Crystal record: LaPtPb2Si (I4mm)

This crystal was modelled from LaPtGe2Si (I4mm) by replacing Ge by Pb.

How was it computed?
Structure relaxed by r2SCAN in our DFT code. Relaxed separately: the hybrid HSE06 (our DFT code), PBEsol (our DFT code) and the machine-learned potential PET-OMat-S.

Computing times, on virtual CPUs of a shared AMD EPYC server
Method | k-points | One run
r2SCAN (our DFT code) | 9×9×9 | 69 s on 1 CPU
PBEsol (our DFT code) | 9×9×9 | 35 s on 1 CPU
OFR2 (VASP) | 9×9×9 | not given
r2SCAN+SOC (our DFT code) | 9×9×9 | 2.4 min on 1 CPU
HISS (our DFT code) | 7×7×7 | 72 s on 4 CPUs
HSE06 (our DFT code) | 7×7×7 | 64 s on 4 CPUs
PET-OMat-S | n/a | under 1 s on 1 CPU
One run is the wall time to compute the 5-atom cell from scratch, at fixed geometry with those k-points, plus any analysis of its bands, orbitals and charges, which differs between methods.

r2SCAN: This metal's shear constants change too much with the k-mesh or smearing to give. HSE06 tends to make a metal's bands too wide and its moments too large, so a GGA is often nearer to measurement. The density of states is a broadened average over interpolated bands, and can be 20% or more from the value at the Fermi level itself.

Where are the atoms?
data_LaPtPb2Si
_symmetry_space_group_name_H-M 'I4mm'
_symmetry_Int_Tables_number 107
_cell_length_a 4.787
_cell_length_b 4.787
_cell_length_c 10.805
_cell_angle_alpha 90
_cell_angle_beta 90
_cell_angle_gamma 90
loop_
_atom_site_label
_atom_site_fract_x
_atom_site_fract_y
_atom_site_fract_z
Si1 0 0 0.4195
Pb1 0 0.5 0.263
La1 0 0 0.9997
Pt1 0 0 0.6297

What does the calculation predict?
Property | r2SCAN | HSE06 | PBEsol | PET-OMat-S
Formation energy (eV/atom) | −0.542 | −0.559 | −0.474 | −0.446
Volume per atom (Å³) | 24.76 | 24.50 | 24.11 | 25.21
Bulk modulus (GPa) | 78 | 79 | 81 | 70
Density of states at E_F (states/eV per atom) | 0.27 | 0.25 | 0.32 | n/a
Shear modulus (GPa) | n/a | n/a | n/a | 18
Debye temperature from elasticity (K) | n/a | n/a | n/a | 153
Highest phonon at Γ (cm⁻¹) | n/a | 394 | 398 | 377

It has no band gap in r2SCAN. It has none in HISS or HSE06 either.

What is known of its stability?
At 0 K, PBEsol finds no imaginary vibration at the zone centre.